Relaxed structures: Bi2O2Se

Films of Bi2O2Se with (001) faces were cut to different thicknesses. Each has the bulk's composition, and bare surfaces. Indices refer to the conventional cell of the ordered crystal (C2/c). The in-plane lattice was held at the bulk's, and all atoms relaxed.

Bi2O2Se (C2/c), relaxed in LDA (CP2K):
{"group": "C2/c", "cell": {"a": 9.791, "b": 6.831, "c": 6.898, "beta": 123.89}, "sites": [["Bi", "8f", 0.1414, 0.1864, 0.6725], ["O", "8f", 0.1198, 0.0998, 0.9865], ["Se", "4e", 0, 0.4267, 0.25]]}

The (001) surface of Bi2O2Se (C2/c), 5.7 Å film, relaxed in HSE06 (our DFT code):
10
Lattice="6.1641 -0.1602 0 -2.3071 5.7183 0 0 0 18.5706" pbc="T T F"
O 4.451 0.491 6.819
Se 1.517 2.796 6.947
Bi 3.348 4.612 7.432
Bi 2.99 0.85 8.205
O 3.993 2.446 9.193
O 2.716 5.25 9.378
Bi -0.137 1.287 10.365
Bi 3.361 3.084 11.139
Se -0.971 5.059 11.624
O 4.566 1.486 11.751

The (001) surface of Bi2O2Se (C2/c), 5.7 Å film, relaxed in PBEsol (our DFT code):
10
Lattice="5.9962 0 0 -2.0982 5.6171 0 0 0 18.5706" pbc="T T F"
O 4.383 0.569 6.832
Se 1.363 2.869 7.151
Bi 3.419 4.484 7.457
Bi 2.928 0.806 8.275
O 3.935 2.527 9.167
O 2.795 5.286 9.404
Bi -0.095 1.389 10.296
Bi 3.311 3.329 11.113
Se -0.629 4.944 11.42
O 4.445 1.627 11.739

The (001) surface of Bi2O2Se (C2/c), 5.7 Å film, relaxed in r2SCAN (our DFT code):
10
Lattice="6.1238 -0.1125 0 -2.2483 5.6972 0 0 0 18.5706" pbc="T T F"
O 4.445 0.52 6.83
Se 1.455 2.818 7.018
Bi 3.377 4.569 7.437
Bi 2.977 0.829 8.236
O 3.983 2.481 9.179
O 2.743 5.263 9.392
Bi -0.126 1.33 10.335
Bi 3.349 3.174 11.133
Se -0.852 5.037 11.553
O 4.53 1.526 11.741

The (001) surface of Bi2O2Se (C2/c), 5.7 Å film, relaxed in LDA (CP2K):
10
Lattice="5.9698 0.0147 0 -2.0753 5.5975 0 0 0 18.5706" pbc="T T F"
O 4.414 0.583 6.861
Se 1.393 2.852 7.123
Bi 3.451 4.444 7.473
Bi 2.918 0.813 8.268
O 3.923 2.556 9.147
O 2.796 5.253 9.424
Bi -0.093 1.384 10.302
Bi 3.268 3.366 11.097
Se -0.643 4.943 11.448
O 4.381 1.628 11.71

The (001) surface of Bi2O2Se (C2/c), 8.6 Å film, relaxed in HSE06 (our DFT code):
15
Lattice="6.1641 -0.1602 0 -2.3071 5.7183 0 0 0 21.4409" pbc="T T F"
Se 1.284 2.891 7.025
O 4.413 0.623 7.137
Bi 3.175 4.629 7.661
Bi 2.68 0.845 8.23
O 3.553 2.336 9.461
O 2.536 5.062 9.616
Bi -0.379 1.878 10.278
Se -0.506 4.573 10.72
Bi 3.089 3.588 11.162
O 1.195 1.876 11.825
O 4.449 1.715 11.98
Bi 3.358 0.374 13.21
Bi 0.565 2.322 13.78
O 2.543 1.92 14.304
Se 3.455 5.501 14.416

The (001) surface of Bi2O2Se (C2/c), 8.6 Å film, relaxed in PBEsol (our DFT code):
15
Lattice="5.9962 0 0 -2.0982 5.6171 0 0 0 21.4409" pbc="T T F"
O 4.505 0.698 7.187
Se 1.199 2.933 7.271
Bi 3.322 4.468 7.798
Bi 2.761 0.761 8.329
O 3.552 2.461 9.456
O 2.539 5.213 9.665
Bi -0.282 1.816 10.095
Se -0.372 4.53 10.72
Bi 3.05 3.665 11.346
O 1.347 1.879 11.776
O 4.411 1.866 11.985
Bi 3.095 0.53 13.111
Bi 0.375 2.352 13.643
Se 3.578 5.443 14.17
O 2.426 2.141 14.254

The (001) surface of Bi2O2Se (C2/c), 8.6 Å film, relaxed in r2SCAN (our DFT code):
15
Lattice="6.1238 -0.1125 0 -2.2483 5.6972 0 0 0 21.4409" pbc="T T F"
Se 1.257 2.913 7.087
O 4.46 0.663 7.172
Bi 3.226 4.588 7.707
Bi 2.701 0.824 8.261
O 3.551 2.383 9.464
O 2.534 5.114 9.646
Bi -0.358 1.85 10.209
Se -0.467 4.567 10.72
Bi 3.073 3.606 11.232
O 1.243 1.872 11.795
O 4.453 1.757 11.976
Bi 3.289 0.416 13.18
Bi 0.508 2.337 13.733
O 2.523 2.007 14.269
Se 3.503 5.491 14.354

The (001) surface of Bi2O2Se (C2/c), 8.6 Å film, relaxed in LDA (CP2K):
15
Lattice="5.9698 0.0147 0 -2.0753 5.5975 0 0 0 21.4409" pbc="T T F"
O 4.531 0.72 7.237
Se 1.201 2.915 7.287
Bi 3.331 4.428 7.836
Bi 2.757 0.756 8.343
O 3.547 2.477 9.451
O 2.516 5.204 9.69
Bi -0.266 1.819 10.054
Se -0.368 4.505 10.72
Bi 3.05 3.676 11.386
O 1.352 1.854 11.751
O 4.407 1.88 11.99
Bi 3.071 0.537 13.098
Bi 0.341 2.346 13.605
O 2.417 2.187 14.204
Se 3.563 5.433 14.154

The (001) surface of Bi2O2Se (C2/c), 11.5 Å film, relaxed in HSE06 (our DFT code):
20
Lattice="6.1641 -0.1602 0 -2.3071 5.7183 0 0 0 24.3112" pbc="T T F"
O 4.765 0.88 6.721
Se 1.639 3.241 7.028
Bi 3.559 4.992 7.451
Bi 3.167 1.137 8.006
O 4.156 2.652 9.117
O 5.138 -0.027 9.351
Bi -0.281 2.028 10.202
Se -0.38 5.106 10.625
Bi 3.335 3.773 11.133
O 4.471 2.009 11.772
O 1.235 2.267 12.539
Bi 2.37 0.502 13.178
Se 3.778 4.888 13.686
Bi -0.178 2.407 14.109
O 0.568 4.303 14.96
O 1.55 1.623 15.194
Bi 2.539 3.139 16.305
Bi -0.16 5.002 16.86
Se 4.066 1.034 17.283
O 0.941 3.395 17.59

The (001) surface of Bi2O2Se (C2/c), 11.5 Å film, relaxed in PBEsol (our DFT code):
20
Lattice="5.9962 0 0 -2.0982 5.6171 0 0 0 24.3112" pbc="T T F"
O 4.704 0.887 6.893
Se 1.439 3.22 7.284
Bi 3.58 4.764 7.622
Bi 3.038 1.014 8.152
O 3.932 2.668 9.257
O 2.8 5.603 9.494
Bi -0.207 1.943 10.279
Se -0.251 4.925 10.623
Bi 3.122 3.82 11.209
O 4.365 2.05 11.928
O 1.3 2.341 12.383
Bi 2.542 0.572 13.102
Se 3.817 5.084 13.688
Bi -0.125 2.448 14.032
O 0.766 4.406 14.818
O 1.732 1.723 15.054
Bi 2.626 3.377 16.159
Bi -0.014 5.245 16.689
Se 4.225 1.171 17.027
O 0.96 3.505 17.419

The (001) surface of Bi2O2Se (C2/c), 11.5 Å film, relaxed in r2SCAN (our DFT code):
20
Lattice="6.1238 -0.1125 0 -2.2483 5.6972 0 0 0 24.3112" pbc="T T F"
O 4.774 0.897 6.778
Se 1.594 3.242 7.091
Bi 3.59 4.933 7.492
Bi 3.144 1.105 8.054
O 4.115 2.665 9.156
O 5.094 -0.039 9.399
Bi -0.237 2.008 10.24
Se -0.316 5.044 10.632
Bi 3.274 3.798 11.133
O 4.456 2.025 11.823
O 1.246 2.293 12.488
Bi 2.428 0.519 13.178
Se 3.769 4.971 13.679
Bi -0.185 2.421 14.071
O 0.608 4.356 14.912
O 1.588 1.652 15.155
Bi 2.558 3.212 16.257
Bi -0.136 5.081 16.819
Se 4.108 1.075 17.22
O 0.928 3.421 17.533

The (001) surface of Bi2O2Se (C2/c), 11.5 Å film, relaxed in LDA (CP2K):
20
Lattice="5.9698 0.0147 0 -2.0753 5.5975 0 0 0 24.3112" pbc="T T F"
O 4.732 0.933 6.963
Se 1.447 3.222 7.284
Bi 3.585 4.746 7.677
Bi 3.013 1.038 8.162
O 3.892 2.699 9.278
O 2.762 5.6 9.541
Bi -0.199 1.952 10.278
Se -0.256 4.907 10.597
Bi 3.107 3.846 11.247
O 4.363 2.071 11.954
O 1.287 2.323 12.358
Bi 2.543 0.548 13.064
Se 3.831 5.085 13.714
Bi -0.121 2.427 14.033
O 0.813 4.392 14.77
O 1.758 1.695 15.033
Bi 2.637 3.356 16.15
Bi -0.01 5.246 16.634
Se 4.203 1.172 17.027
O 0.918 3.461 17.348
